Relaxed structures: Cu2ZnSnS4

In Cu2ZnSnS4, one Zn atom in 4 was replaced by Ca or Sc. All runs used one cell of 32 atoms, in which the atoms and the lattice relaxed.

Ca substituting for Zn in Cu2ZnSnS4 (I-4), 1 in 4, relaxed in r2SCAN (VASP):
{"group": "I-4", "cell": {"a": 7.701, "c": 22.031}, "sites": [["Ca", "2a", 0, 0, 0], ["Cu", "4e", 0, 0, 0.2443], ["Cu", "4f", 0, 0.5, 0.0002], ["Cu", "8g", 0.2418, 0.7529, 0.3723], ["S", "8g", 0.0083, 0.2515, 0.1883], ["S", "8g", 0.0085, 0.7224, 0.9296], ["S", "8g", 0.0099, 0.7473, 0.4395], ["S", "8g", 0.0139, 0.2398, 0.6941], ["Sn", "8g", 0.2407, 0.7565, 0.6284], ["Zn", "2b", 0, 0, 0.5], ["Zn", "2c", 0, 0.5, 0.25], ["Zn", "2d", 0, 0.5, 0.75]]}

Ca substituting for Zn in Cu2ZnSnS4 (I-4), 1 in 4, relaxed in PBEsol (VASP):
{"group": "I-4", "cell": {"a": 7.646, "c": 21.892}, "sites": [["Ca", "2a", 0, 0, 0], ["Cu", "4e", 0, 0, 0.2443], ["Cu", "4f", 0, 0.5, 0.0004], ["Cu", "8g", 0.2412, 0.7534, 0.3724], ["S", "8g", 0.0113, 0.2505, 0.1885], ["S", "8g", 0.0113, 0.7212, 0.93], ["S", "8g", 0.0126, 0.7461, 0.44], ["S", "8g", 0.0164, 0.2388, 0.6944], ["Sn", "8g", 0.2409, 0.7565, 0.6283], ["Zn", "2b", 0, 0, 0.5], ["Zn", "2c", 0, 0.5, 0.25], ["Zn", "2d", 0, 0.5, 0.75]]}

Sc substituting for Zn in Cu2ZnSnS4 (I-4), 1 in 4, relaxed in r2SCAN (VASP):
{"group": "I-4", "cell": {"a": 7.704, "c": 21.868}, "sites": [["Cu", "4e", 0, 0, 0.2482], ["Cu", "4f", 0, 0.5, 0.0014], ["Cu", "8g", 0.2478, 0.7487, 0.374], ["S", "8g", 0.01, 0.7368, 0.9363], ["S", "8g", 0.0128, 0.2482, 0.1897], ["S", "8g", 0.0146, 0.748, 0.44], ["S", "8g", 0.019, 0.2449, 0.6917], ["Sc", "2a", 0, 0, 0], ["Sn", "8g", 0.242, 0.2446, 0.3719], ["Zn", "2b", 0, 0, 0.5], ["Zn", "2c", 0, 0.5, 0.25], ["Zn", "2d", 0, 0.5, 0.75]]}

Sc substituting for Zn in Cu2ZnSnS4 (I-4), 1 in 4, relaxed in PBEsol (VASP):
{"group": "I-4", "cell": {"a": 7.651, "c": 21.724}, "sites": [["Cu", "4e", 0, 0, 0.2486], ["Cu", "4f", 0, 0.5, 0.0014], ["Cu", "8g", 0.2482, 0.7485, 0.3743], ["S", "8g", 0.0122, 0.7356, 0.9367], ["S", "8g", 0.0157, 0.2468, 0.1902], ["S", "8g", 0.0172, 0.7469, 0.4403], ["S", "8g", 0.0216, 0.2441, 0.6919], ["Sc", "2a", 0, 0, 0], ["Sn", "8g", 0.242, 0.2451, 0.3719], ["Zn", "2b", 0, 0, 0.5], ["Zn", "2c", 0, 0.5, 0.25], ["Zn", "2d", 0, 0.5, 0.75]]}
